Relaxed structures: AgInS2

Films of AgInS2 with (100) faces were cut to different thicknesses. Each has the bulk's composition, and bare surfaces. Indices refer to the conventional cell of the ordered crystal (Pmn21). On the cubic axes of the simpler crystal in which Ag and In aren't told apart, (100) is of the type {110}. The in-plane lattice was held at the bulk's, and all atoms relaxed.

AgInS2 (Pmn21), relaxed in r2SCAN+D4:
{"group": "Pmn2_1", "cell": {"a": 4.119, "b": 8.269, "c": 5.779}, "sites": [["Ag", "2a", 0, 0.1138, 0.9933], ["In", "2a", 0, 0.6365, 0.9686], ["S", "2a", 0, 0.3792, 0.7281], ["S", "2a", 0, 0.8723, 0.7354]]}

The (100) surface of AgInS2 (Pmn21), 4.1 Å film, relaxed in r2SCAN:
8
Lattice="8.3134 0 0 0 5.8025 0 0 0 15.0556" pbc="T T F"
S 1.053 1.577 5.985
S 5.322 1.531 6.791
In 3.048 2.338 7.022
Ag 7.853 2.824 7.405
Ag 0.46 5.726 7.65
In 5.266 5.24 8.034
S 2.992 4.432 8.265
S 7.261 4.478 9.071

The (100) surface of AgInS2 (Pmn21), 4.1 Å film, relaxed in PBEsol:
8
Lattice="8.1573 0 0 0 5.751 0 0 0 15.0556" pbc="T T F"
S 0.969 1.563 5.995
S 5.246 1.541 6.771
In 2.962 2.332 7.028
Ag 7.591 2.762 7.394
Ag 0.567 5.637 7.662
In 5.195 5.207 8.028
S 2.911 4.416 8.284
S 7.188 4.439 9.061

The (100) surface of AgInS2 (Pmn21), 4.1 Å film, relaxed in r2SCAN+D4:
8
Lattice="8.2709 0 0 0 5.7776 0 0 0 15.0556" pbc="T T F"
S 1.037 1.572 5.973
S 5.298 1.524 6.774
In 3.026 2.333 7.016
Ag 7.79 2.806 7.403
Ag 0.481 5.695 7.653
In 5.245 5.222 8.04
S 2.973 4.413 8.281
S 7.234 4.461 9.083

The (100) surface of AgInS2 (Pmn21), 6.2 Å film, relaxed in r2SCAN:
12
Lattice="8.3134 0 0 0 5.8025 0 0 0 17.1113" pbc="T T F"
S 1.014 1.391 6.159
S 5.161 1.305 6.489
In 3.026 2.382 6.867
Ag 7.312 2.6 7.045
Ag 0.925 0.716 8.556
S 3.111 4.27 8.556
S 7.423 4.575 8.556
In 5.302 5.698 8.556
Ag 7.312 2.6 10.067
In 3.026 2.382 10.245
S 5.161 1.305 10.622
S 1.014 1.391 10.952

The (100) surface of AgInS2 (Pmn21), 6.2 Å film, relaxed in PBEsol:
12
Lattice="8.1573 0 0 0 5.751 0 0 0 17.1113" pbc="T T F"
S 0.961 1.346 6.187
S 5.093 1.313 6.486
In 2.957 2.369 6.909
Ag 7.172 2.568 7.072
Ag 0.938 0.679 8.556
S 3.006 4.291 8.556
S 7.326 4.514 8.556
In 5.217 5.667 8.556
Ag 7.172 2.568 10.039
In 2.957 2.369 10.202
S 5.093 1.313 10.625
S 0.961 1.346 10.924

The (100) surface of AgInS2 (Pmn21), 6.2 Å film, relaxed in r2SCAN+D4:
12
Lattice="8.2709 0 0 0 5.7776 0 0 0 17.1113" pbc="T T F"
S 1.005 1.371 6.157
S 5.137 1.299 6.486
In 3.006 2.377 6.868
Ag 7.277 2.593 7.046
Ag 0.933 0.707 8.556
S 3.084 4.263 8.556
S 7.394 4.557 8.556
In 5.275 5.678 8.556
Ag 7.277 2.593 10.065
In 3.006 2.377 10.243
S 5.137 1.299 10.625
S 1.005 1.371 10.954

The (100) surface of AgInS2 (Pmn21), 8.2 Å film, relaxed in r2SCAN:
16
Lattice="8.3134 0 0 0 5.8025 0 0 0 19.1669" pbc="T T F"
S 0.908 1.427 6.005
S 5.003 1.32 6.495
In 2.835 2.319 7.027
Ag 7.227 2.49 7.038
Ag 0.813 0.507 8.327
In 5.216 5.62 8.418
S 3.067 4.229 8.637
S 7.3 4.432 8.574
S 5.246 1.328 10.53
S 1.014 1.53 10.593
In 3.098 2.719 10.749
Ag 7.501 3.408 10.84
In 5.478 5.221 12.14
Ag 1.087 5.391 12.129
S 3.31 4.221 12.672
S 7.406 4.328 13.162

The (100) surface of AgInS2 (Pmn21), 8.2 Å film, relaxed in PBEsol:
16
Lattice="8.1573 0 0 0 5.751 0 0 0 19.1669" pbc="T T F"
S 0.832 1.385 6.058
S 4.914 1.335 6.496
In 2.747 2.302 7.091
Ag 7.06 2.457 7.095
Ag 0.838 0.448 8.346
In 5.125 5.595 8.422
S 7.19 4.373 8.594
S 2.953 4.251 8.652
S 5.205 1.376 10.515
S 0.967 1.498 10.573
In 3.033 2.72 10.745
Ag 7.32 3.323 10.821
In 5.411 5.178 12.076
Ag 1.097 5.332 12.072
S 3.243 4.211 12.671
S 7.325 4.26 13.109

The (100) surface of AgInS2 (Pmn21), 8.2 Å film, relaxed in r2SCAN+D4:
16
Lattice="8.2709 0 0 0 5.7776 0 0 0 19.1669" pbc="T T F"
S 0.895 1.411 6.003
S 4.974 1.32 6.495
In 2.809 2.316 7.036
Ag 7.19 2.479 7.053
Ag 0.825 0.485 8.323
In 5.188 5.603 8.417
S 3.038 4.225 8.642
S 7.264 4.41 8.587
S 5.233 1.336 10.525
S 1.006 1.521 10.58
In 3.083 2.714 10.75
Ag 7.446 3.374 10.844
In 5.462 5.204 12.131
Ag 1.081 5.368 12.114
S 3.297 4.208 12.672
S 7.376 4.3 13.164

The (100) surface of AgInS2 (Pmn21), 10.3 Å film, relaxed in r2SCAN:
20
Lattice="8.3134 0 0 0 5.8025 0 0 0 21.2225" pbc="T T F"
S 0.972 1.452 5.994
S 5.109 1.289 6.552
In 2.937 2.287 6.983
Ag 7.308 2.516 7.064
Ag 0.896 0.463 8.278
In 5.309 5.621 8.519
S 3.115 4.25 8.572
S 7.385 4.446 8.583
S 1.183 1.327 10.611
S 5.204 1.326 10.611
In 3.108 2.77 10.611
Ag 7.486 2.891 10.611
S 7.385 4.446 12.639
S 3.115 4.25 12.65
In 5.309 5.621 12.704
Ag 0.896 0.463 12.945
In 2.937 2.287 14.24
Ag 7.308 2.516 14.158
S 5.109 1.289 14.67
S 0.972 1.452 15.228

The (100) surface of AgInS2 (Pmn21), 10.3 Å film, relaxed in PBEsol:
20
Lattice="8.1573 0 0 0 5.751 0 0 0 21.2225" pbc="T T F"
S 0.906 1.4 6.064
S 5.044 1.297 6.562
In 2.867 2.259 7.049
Ag 7.159 2.478 7.148
Ag 0.943 0.416 8.321
In 5.229 5.586 8.53
S 3.015 4.264 8.581
S 7.295 4.39 8.621
S 1.117 1.327 10.611
S 5.139 1.353 10.611
In 3.037 2.776 10.611
Ag 7.277 2.852 10.611
S 3.015 4.264 12.641
S 7.295 4.39 12.601
In 5.229 5.586 12.693
Ag 0.943 0.416 12.901
Ag 7.159 2.478 14.075
In 2.867 2.259 14.174
S 5.044 1.297 14.661
S 0.906 1.4 15.158

The (100) surface of AgInS2 (Pmn21), 10.3 Å film, relaxed in r2SCAN+D4:
20
Lattice="8.2709 0 0 0 5.7776 0 0 0 21.2225" pbc="T T F"
S 0.959 1.437 5.998
S 5.088 1.286 6.558
In 2.917 2.277 6.992
Ag 7.276 2.51 7.093
Ag 0.911 0.453 8.282
In 5.284 5.601 8.524
S 3.088 4.244 8.574
S 7.357 4.43 8.61
S 1.178 1.312 10.611
S 5.175 1.33 10.611
In 3.083 2.772 10.611
Ag 7.423 2.843 10.611
S 3.088 4.244 12.649
S 7.357 4.43 12.613
In 5.284 5.601 12.698
Ag 0.911 0.453 12.94
Ag 7.276 2.51 14.129
In 2.917 2.277 14.231
S 5.088 1.286 14.665
S 0.959 1.437 15.224
